Monoclinic Sc4SiO8 from first principles

Sc4SiO8 was built from Ga4GeO8 (C2/m) by replacing Ga by Sc, then replacing Ge by Si.

Structure relaxed by r2SCAN in our DFT code. Also run on that structure: the hybrid HSE06 (our DFT code). Relaxed separately: PBEsol (our DFT code).

Computing times, on virtual CPUs of a shared AMD EPYC server
Method | k-points | One run
r2SCAN (our DFT code) | 8×8×8 | 1.8 min on 1 CPU
PBEsol (our DFT code) | 8×8×8 | 1.7 min on 1 CPU
TASK (VASP) | 8×8×8 | not given
HSE06 (our DFT code) | 5×5×5 | 68 s on 2 CPUs
DD-r2SCANH (our DFT code) | 5×5×5 | 57 s on 4 CPUs
HSE06+BSE (VASP) | 7×7×7 | not given
One run is the wall time to compute the 13-atom cell from scratch, at fixed geometry with those k-points, plus any analysis of its bands, orbitals and charges, which differs between methods. One run of DD-r2SCANH (our DFT code) leaves out the run for its permittivity. The time of a method with +BSE in its name includes its semilocal bands and screening, but not the run whose gap it borrows.

A machine-learned potential finds that this structure, once disturbed, distorts and gains at least 60 meV per atom.

data_Sc4SiO8
_symmetry_space_group_name_H-M 'C2/m'
_symmetry_Int_Tables_number 12
_cell_length_a 12.651
_cell_length_b 3.069
_cell_length_c 9.441
_cell_angle_alpha 90
_cell_angle_beta 126.6
_cell_angle_gamma 90
loop_
_atom_site_label
_atom_site_fract_x
_atom_site_fract_y
_atom_site_fract_z
O1 0.121 0 0.7285
O2 0.0878 0 0.2216
O3 0.3454 0 0.5023
O4 0.5996 0 0.0135
Sc1 0.2501 0 0.6664
Sc2 0.4698 0 0.2577
Si1 0 0 0

Si has 6 O at 1.68 to 1.94 Å.

Property | r2SCAN | HSE06 | PBEsol
Band gap (eV) | 4.11 | 5.32 | 3.58
Formation energy (eV/atom) | −3.492 | n/a | −3.310
Volume per atom (Å³) | 11.32 | n/a | 11.20
Bulk modulus (GPa) | n/a | n/a | 159
Harmonic-mean electron mass (m_e) | 2.542 | n/a | 2.340
Harmonic-mean hole mass (m_e) | 1.96 | n/a | 1.90

In r2SCAN the gap is indirect; the valence edge is mainly O p; the conduction edge is mainly Sc d. The force field rigid-ion Morse has no result, as it relaxes the crystal to another structure. Excitons were added by the Bethe-Salpeter equation (HSE06+BSE, in VASP), on PBEsol bands moved rigidly to the gap of HSE06. In tests, such excitons' binding energies lay up to 35% above those of published calculations. The ions are held still. In a polar crystal their screening weakens the real binding, at times severalfold if it is well under 1 eV. The equation's k-mesh and limited bands can put its refractive index 5% off, or 10% near the absorption edge. HSE06's gap is often 1 to 3 eV too narrow in a wide-gap crystal, and about 1 eV in a thin film, which puts the excitons too low by as much, and an index up to 15% too high. In HSE06+BSE, the lowest direct exciton's binding energy is 0.62 eV, the lowest bright exciton's energy is 4.82 eV and the mean refractive index at 589 nm is 2.05. The binding energy counts from the smallest direct gap, and that exciton is dark or weak.

At 0 K, r2SCAN finds it unstable, with imaginary vibration at the zone centre (down to 209i cm⁻¹).